Magnetic moments of AgFeS2O8 (C2/m)

The starting structure is Materials Project mp-1212721.

VASP relaxed the atoms and the lattice in PBE+U, with PBE PAW potentials (O, S, Fe_pv, Ag), a 520 eV cutoff, Gaussian smearing of 0.05 eV, U = 5.3 eV on Fe d and 5×3×5 k-points along the computed cell's own vectors. r2SCAN was run once at that geometry, with no U, from the same starting spins. The spins are collinear and spin–orbit coupling is left out, so no moment has an orbital part. An atom's moment is the part within a sphere round it, so the atoms' moments needn't add up to the cell's. In a test, such moments on V to Ni lay typically 0.2 to 0.4 μB from measured ordered moments. In a test, a search of spin orders like the one below ended with antiparallel spins for three in four known antiferromagnets, and with parallel ones for seven in eight ferromagnets.

Computing times, on virtual CPUs of a shared Intel Xeon server
Method | k-points | Work | Runs | Total CPU time
PBE+U (VASP) | 5×3×5 | 1 cell of 24 atoms, relaxed | 8 | 2.9 h
r2SCAN (VASP) | 5×3×5 | 1 cell of 24 atoms, fixed geometry | 1 | 71 min
A total includes any relaxation, mostly from another method's geometry, and further runs for band edges, spin states, other properties or references, whose cells and meshes can differ.

The PBE+U formation energy is against the pure elements, each relaxed by the same method but with no U on Fe. It includes the fitted corrections of Wang et al. (2021) that the Materials Project uses: −0.687 eV for each O and −2.256 eV for each Fe. In a test on known compounds, such values lay typically 0.05 eV per atom from measured enthalpies, and over 0.18 in one case of ten. It doesn't show whether the crystal is stable against other compounds.

The crystal is monoclinic (C2/m). Its 24-atom cell in JSON:
{"lattice_angstrom": [[0.0, -5.2447, 0.0], [8.3197, 0.0, 0.5258], [-4.0137, -2.6223, 7.4487]], "species": ["O", "O", "O", "O", "O", "O", "O", "O", "O", "O", "O", "O", "O", "O", "O", "O", "S", "S", "S", "S", "Fe", "Fe", "Ag", "Ag"], "fractional": [[0.808, 0.448, 0.384], [0.692, 0.052, 0.616], [0.675, 0.5361, 0.1867], [0.825, 0.9639, 0.8133], [0.3617, 0.9639, 0.8133], [0.1383, 0.5361, 0.1867], [0.9658, 0.2589, 0.0684], [0.5342, 0.2411, 0.9316], [0.308, 0.948, 0.384], [0.192, 0.552, 0.616], [0.175, 0.0361, 0.1867], [0.325, 0.4639, 0.8133], [0.8617, 0.4639, 0.8133], [0.6383, 0.0361, 0.1867], [0.4658, 0.7589, 0.0684], [0.0342, 0.7411, 0.9316], [0.8956, 0.4412, 0.2087], [0.6044, 0.0588, 0.7913], [0.3956, 0.9412, 0.2087], [0.1044, 0.5588, 0.7913], [0.0, 0.0, 0.0], [0.5, 0.5, 0.0], [0.75, 0.25, 0.5], [0.25, 0.75, 0.5]]}

Spin moments in μB, in the same order of atoms:
PBE+U: −0.01 0.01 −0.06 0.06 0.06 −0.06 0.06 −0.06 0.01 −0.01 0.06 −0.06 −0.06 0.06 −0.06 0.06 0.00 0.00 0.00 0.00 4.35 −4.35 0.00 0.00
r2SCAN: −0.02 0.02 −0.08 0.08 0.08 −0.08 0.08 −0.08 0.02 −0.02 0.08 −0.08 −0.08 0.08 −0.08 0.08 0.00 0.00 0.00 0.00 4.19 −4.19 0.00 0.00

Net spin moment of the 24-atom cell: PBE+U gives 0.00 μB, r2SCAN gives 0.00 μB
Formation energy: PBE+U gives −1.665 eV/atom
Volume: PBE+U gives 14.00 Å³ per atom

In PBE+U the state given has antiparallel spins that cancel, and a gap at the computed k-points. Its spins started with sizes of 5 μB on Fe. The cell was doubled to hold this order. The crystal was first relaxed from a start with parallel spins, and two other patterns of signs were then tried at that geometry. The lower lay 9 meV per atom of Fe below the first state, so it was relaxed in its turn and is the one given. The first had parallel spins, with a net moment of 10.00 μB for this cell. So small a difference leaves the true order open. The relaxation kept the symmetry of the atoms and their starting spins. Any distortions of under 0.02 Å were then averaged out.